Relaxed structures: Pb3Sn2S2Se3

In Pb3Sn2S2Se3, one S atom in 8 (next to 6 Pb) was replaced by Te or Bi. All runs used one cell of 40 atoms, in which the atoms and the lattice relaxed.

Pb3Sn2S2Se3 (R3m), relaxed in r2SCAN:
{"group": "R3m", "cell": {"a": 4.263, "c": 52.503}, "sites": [["Pb", "3a", 0, 0, 0.6015], ["Pb", "3a", 0, 0, 0.8032], ["Pb", "3a", 0, 0, 0.9999], ["S", "3a", 0, 0, 0.2983], ["S", "3a", 0, 0, 0.5001], ["Se", "3a", 0, 0, 0.0991], ["Se", "3a", 0, 0, 0.6996], ["Se", "3a", 0, 0, 0.8973], ["Sn", "3a", 0, 0, 0.1996], ["Sn", "3a", 0, 0, 0.4014]]}

Pb3Sn2S2Se3 (R3m), relaxed in PBEsol:
{"group": "R3m", "cell": {"a": 4.213, "c": 51.538}, "sites": [["Pb", "3a", 0, 0, 0.6003], ["Pb", "3a", 0, 0, 0.8022], ["Pb", "3a", 0, 0, 0.9987], ["S", "3a", 0, 0, 0.2995], ["S", "3a", 0, 0, 0.5014], ["Se", "3a", 0, 0, 0.1002], ["Se", "3a", 0, 0, 0.7006], ["Se", "3a", 0, 0, 0.8982], ["Sn", "3a", 0, 0, 0.1985], ["Sn", "3a", 0, 0, 0.4004]]}

Pb3Sn2S2Se3 (R3m), relaxed in r2SCAN+SOC:
{"group": "R3m", "cell": {"a": 4.247, "c": 53.17}, "sites": [["Pb", "3a", 0, 0, 0.1958], ["Pb", "3a", 0, 0, 0.3974], ["Pb", "3a", 0, 0, 0.9989], ["S", "3a", 0, 0, 0.5009], ["S", "3a", 0, 0, 0.7027], ["Se", "3a", 0, 0, 0.1038], ["Se", "3a", 0, 0, 0.3011], ["Se", "3a", 0, 0, 0.9021], ["Sn", "3a", 0, 0, 0.5978], ["Sn", "3a", 0, 0, 0.7995]]}

Pb3Sn2S2Se3 (R3m), relaxed in HSE06:
{"group": "R3m", "cell": {"a": 4.258, "c": 52.59}, "sites": [["Pb", "3a", 0, 0, 0.1967], ["Pb", "3a", 0, 0, 0.3983], ["Pb", "3a", 0, 0, 0.9999], ["S", "3a", 0, 0, 0.5002], ["S", "3a", 0, 0, 0.7018], ["Se", "3a", 0, 0, 0.1028], ["Se", "3a", 0, 0, 0.3005], ["Se", "3a", 0, 0, 0.9011], ["Sn", "3a", 0, 0, 0.5985], ["Sn", "3a", 0, 0, 0.8002]]}

Pb3Sn2S2Se3 (R3m), relaxed in HISS:
{"group": "R3m", "cell": {"a": 4.241, "c": 52.784}, "sites": [["Pb", "3a", 0, 0, 0.1962], ["Pb", "3a", 0, 0, 0.3977], ["Pb", "3a", 0, 0, 0.9994], ["S", "3a", 0, 0, 0.5008], ["S", "3a", 0, 0, 0.7024], ["Se", "3a", 0, 0, 0.1032], ["Se", "3a", 0, 0, 0.3011], ["Se", "3a", 0, 0, 0.9016], ["Sn", "3a", 0, 0, 0.598], ["Sn", "3a", 0, 0, 0.7997]]}

Te substituting for S (next to 6 Pb) in Pb3Sn2S2Se3 (R3m), 1 in 8, relaxed in r2SCAN:
{"group": "R3m", "cell": {"a": 8.555, "c": 53.275}, "sites": [["Pb", "3a", 0, 0, 0.1027], ["Pb", "3a", 0, 0, 0.3042], ["Pb", "3a", 0, 0, 0.5006], ["Pb", "9b", 0.0032, 0.5016, 0.3038], ["Pb", "9b", 0.0199, 0.5099, 0.1002], ["Pb", "9b", 0.1708, 0.3415, 0.8358], ["S", "3a", 0, 0, 0.9993], ["S", "9b", 0, 0.5, 0.9988], ["S", "9b", 0.1674, 0.3347, 0.1306], ["Se", "3a", 0, 0, 0.2028], ["Se", "3a", 0, 0, 0.3939], ["Se", "3a", 0, 0, 0.5997], ["Se", "9b", 0.0004, 0.5002, 0.1991], ["Se", "9b", 0.0009, 0.5004, 0.5984], ["Se", "9b", 0.1672, 0.3343, 0.7295], ["Sn", "3a", 0, 0, 0.7008], ["Sn", "3a", 0, 0, 0.9022], ["Sn", "9b", 0.0009, 0.5004, 0.9029], ["Sn", "9b", 0.0063, 0.5032, 0.6992], ["Te", "3a", 0, 0, 0.7983]]}

Te substituting for S (next to 6 Pb) in Pb3Sn2S2Se3 (R3m), 1 in 8, relaxed in PBEsol:
{"group": "R3m", "cell": {"a": 8.46, "c": 51.843}, "sites": [["Pb", "3a", 0, 0, 0.1006], ["Pb", "3a", 0, 0, 0.3021], ["Pb", "3a", 0, 0, 0.4985], ["Pb", "9b", 0.0002, 0.5001, 0.3022], ["Pb", "9b", 0.0153, 0.5077, 0.0984], ["Pb", "9b", 0.1742, 0.3485, 0.8339], ["S", "3a", 0, 0, 0.0007], ["S", "9b", 0.1667, 0.3335, 0.1328], ["S", "9b", 0.167, 0.334, 0.3345], ["Se", "3a", 0, 0, 0.2041], ["Se", "3a", 0, 0, 0.3948], ["Se", "3a", 0, 0, 0.6009], ["Se", "9b", 0.0005, 0.5003, 0.6004], ["Se", "9b", 0.0008, 0.5004, 0.2009], ["Se", "9b", 0.1672, 0.3345, 0.7313], ["Sn", "3a", 0, 0, 0.6986], ["Sn", "3a", 0, 0, 0.9003], ["Sn", "9b", 0.0036, 0.5018, 0.6976], ["Sn", "9b", 0.1684, 0.3367, 0.2347], ["Te", "3a", 0, 0, 0.7995]]}

Te substituting for S (next to 6 Pb) in Pb3Sn2S2Se3 (R3m), 1 in 8, relaxed in r2SCAN+SOC:
{"group": "R3m", "cell": {"a": 8.525, "c": 53.757}, "sites": [["Pb", "3a", 0, 0, 0.1953], ["Pb", "3a", 0, 0, 0.3968], ["Pb", "3a", 0, 0, 0.9988], ["Pb", "9b", 0.0076, 0.5038, 0.9968], ["Pb", "9b", 0.1681, 0.3361, 0.529], ["Pb", "9b", 0.1769, 0.3537, 0.7324], ["S", "3a", 0, 0, 0.5012], ["S", "9b", 0, 0.5, 0.5016], ["S", "9b", 0.0014, 0.5007, 0.7032], ["Se", "3a", 0, 0, 0.1066], ["Se", "3a", 0, 0, 0.2976], ["Se", "3a", 0, 0, 0.901], ["Se", "9b", 0.0012, 0.5006, 0.1046], ["Se", "9b", 0.167, 0.3341, 0.6345], ["Se", "9b", 0.1671, 0.3342, 0.2355], ["Sn", "3a", 0, 0, 0.5974], ["Sn", "3a", 0, 0, 0.799], ["Sn", "9b", 0.167, 0.334, 0.9301], ["Sn", "9b", 0.1696, 0.3391, 0.1337], ["Te", "3a", 0, 0, 0.7019]]}

Te substituting for S (next to 6 Pb) in Pb3Sn2S2Se3 (R3m), 1 in 8, relaxed in HSE06:
{"group": "R3m", "cell": {"a": 8.549, "c": 53.247}, "sites": [["Pb", "3a", 0, 0, 0.4997], ["Pb", "3a", 0, 0, 0.6959], ["Pb", "3a", 0, 0, 0.8974], ["Pb", "9b", 0.0071, 0.5036, 0.4976], ["Pb", "9b", 0.1688, 0.3376, 0.0296], ["Pb", "9b", 0.1767, 0.3534, 0.2331], ["S", "3a", 0, 0, 0.0002], ["S", "9b", 0.0017, 0.5008, 0.0012], ["S", "9b", 0.0027, 0.5014, 0.2028], ["Se", "3a", 0, 0, 0.3999], ["Se", "3a", 0, 0, 0.6055], ["Se", "3a", 0, 0, 0.797], ["Se", "9b", 0.0001, 0.5001, 0.4016], ["Se", "9b", 0.0005, 0.5002, 0.801], ["Se", "9b", 0.002, 0.501, 0.6038], ["Sn", "3a", 0, 0, 0.0981], ["Sn", "3a", 0, 0, 0.2996], ["Sn", "9b", 0.1677, 0.3354, 0.4304], ["Sn", "9b", 0.1706, 0.3412, 0.634], ["Te", "3a", 0, 0, 0.2014]]}

Te substituting for S (next to 6 Pb) in Pb3Sn2S2Se3 (R3m), 1 in 8, relaxed in HISS:
{"group": "R3m", "cell": {"a": 8.512, "c": 53.324}, "sites": [["Pb", "3a", 0, 0, 0.0006], ["Pb", "3a", 0, 0, 0.6028], ["Pb", "3a", 0, 0, 0.8043], ["Pb", "9b", 0.0047, 0.5024, 0.804], ["Pb", "9b", 0.02, 0.51, 0.6005], ["Pb", "9b", 0.17, 0.3401, 0.3359], ["S", "3a", 0, 0, 0.4997], ["S", "9b", 0.1676, 0.3352, 0.8318], ["S", "9b", 0.1683, 0.3367, 0.6302], ["Se", "3a", 0, 0, 0.1001], ["Se", "3a", 0, 0, 0.703], ["Se", "3a", 0, 0, 0.8944], ["Se", "9b", 0.1668, 0.3337, 0.4315], ["Se", "9b", 0.1672, 0.3344, 0.032], ["Se", "9b", 0.1677, 0.3355, 0.2294], ["Sn", "3a", 0, 0, 0.2008], ["Sn", "3a", 0, 0, 0.402], ["Sn", "9b", 0.0029, 0.5014, 0.4031], ["Sn", "9b", 0.0077, 0.5039, 0.1995], ["Te", "3a", 0, 0, 0.2986]]}

Bi substituting for S (next to 6 Pb) in Pb3Sn2S2Se3 (R3m), 1 in 8, relaxed in r2SCAN:
{"group": "R3m", "cell": {"a": 8.543, "c": 52.646}, "sites": [["Bi", "3a", 0, 0, 0.2996], ["Pb", "3a", 0, 0, 0.5994], ["Pb", "3a", 0, 0, 0.8012], ["Pb", "3a", 0, 0, 0.9979], ["Pb", "9b", 0.0105, 0.5053, 0.5989], ["Pb", "9b", 0.1669, 0.3338, 0.1352], ["Pb", "9b", 0.173, 0.346, 0.333], ["S", "3a", 0, 0, 0.5006], ["S", "9b", 0.168, 0.3359, 0.6333], ["S", "9b", 0.1701, 0.3402, 0.8347], ["Se", "3a", 0, 0, 0.1011], ["Se", "3a", 0, 0, 0.7049], ["Se", "3a", 0, 0, 0.8943], ["Se", "9b", 0.0004, 0.5002, 0.7017], ["Se", "9b", 0.1675, 0.335, 0.4342], ["Se", "9b", 0.1692, 0.3385, 0.2314], ["Sn", "3a", 0, 0, 0.1972], ["Sn", "3a", 0, 0, 0.3992], ["Sn", "9b", 0.0022, 0.5011, 0.198], ["Sn", "9b", 0.1674, 0.3348, 0.7344]]}

Bi substituting for S (next to 6 Pb) in Pb3Sn2S2Se3 (R3m), 1 in 8, relaxed in PBEsol:
{"group": "R3m", "cell": {"a": 8.437, "c": 52.014}, "sites": [["Bi", "3a", 0, 0, 0.7995], ["Pb", "3a", 0, 0, 0.1004], ["Pb", "3a", 0, 0, 0.3021], ["Pb", "3a", 0, 0, 0.4986], ["Pb", "9b", 0.0002, 0.5001, 0.3022], ["Pb", "9b", 0.0132, 0.5066, 0.099], ["Pb", "9b", 0.173, 0.3461, 0.8334], ["S", "3a", 0, 0, 0.0005], ["S", "9b", 0.1668, 0.3335, 0.1328], ["S", "9b", 0.1678, 0.3356, 0.3343], ["Se", "3a", 0, 0, 0.2045], ["Se", "3a", 0, 0, 0.3944], ["Se", "3a", 0, 0, 0.6009], ["Se", "9b", 0.001, 0.5005, 0.6005], ["Se", "9b", 0.0023, 0.5012, 0.2013], ["Se", "9b", 0.168, 0.336, 0.731], ["Sn", "3a", 0, 0, 0.6985], ["Sn", "3a", 0, 0, 0.9004], ["Sn", "9b", 0.0025, 0.5013, 0.6979], ["Sn", "9b", 0.1678, 0.3355, 0.2345]]}

Bi substituting for S (next to 6 Pb) in Pb3Sn2S2Se3 (R3m), 1 in 8, relaxed in r2SCAN+SOC:
{"group": "R3m", "cell": {"a": 8.509, "c": 53.637}, "sites": [["Bi", "3a", 0, 0, 0.3003], ["Pb", "3a", 0, 0, 0.5977], ["Pb", "3a", 0, 0, 0.7993], ["Pb", "3a", 0, 0, 0.9959], ["Pb", "9b", 0.0049, 0.5025, 0.5962], ["Pb", "9b", 0.1678, 0.3357, 0.1333], ["Pb", "9b", 0.176, 0.352, 0.3309], ["S", "3a", 0, 0, 0.503], ["S", "9b", 0.0004, 0.5002, 0.3018], ["S", "9b", 0.1672, 0.3344, 0.8373], ["Se", "3a", 0, 0, 0.1026], ["Se", "3a", 0, 0, 0.7059], ["Se", "3a", 0, 0, 0.8963], ["Se", "9b", 0.0011, 0.5005, 0.1027], ["Se", "9b", 0.0034, 0.5017, 0.704], ["Se", "9b", 0.1682, 0.3364, 0.2328], ["Sn", "3a", 0, 0, 0.1963], ["Sn", "3a", 0, 0, 0.3982], ["Sn", "9b", 0.1674, 0.3348, 0.5296], ["Sn", "9b", 0.1691, 0.3381, 0.7329]]}

Bi substituting for S (next to 6 Pb) in Pb3Sn2S2Se3 (R3m), 1 in 8, relaxed in HSE06:
{"group": "R3m", "cell": {"a": 8.533, "c": 52.639}, "sites": [["Bi", "3a", 0, 0, 0.2003], ["Pb", "3a", 0, 0, 0.5024], ["Pb", "3a", 0, 0, 0.6992], ["Pb", "3a", 0, 0, 0.9009], ["Pb", "9b", 0.0003, 0.5002, 0.6981], ["Pb", "9b", 0.0126, 0.5063, 0.5004], ["Pb", "9b", 0.1718, 0.3437, 0.2344], ["S", "3a", 0, 0, 0.9992], ["S", "9b", 0.0041, 0.502, 0.1999], ["S", "9b", 0.0091, 0.5045, 0.9986], ["Se", "3a", 0, 0, 0.3989], ["Se", "3a", 0, 0, 0.6053], ["Se", "3a", 0, 0, 0.7952], ["Se", "9b", 0.0006, 0.5003, 0.7983], ["Se", "9b", 0.0032, 0.5016, 0.3991], ["Se", "9b", 0.0067, 0.5033, 0.6017], ["Sn", "3a", 0, 0, 0.1013], ["Sn", "3a", 0, 0, 0.3033], ["Sn", "9b", 0.0011, 0.5006, 0.0989], ["Sn", "9b", 0.1682, 0.3363, 0.6352]]}
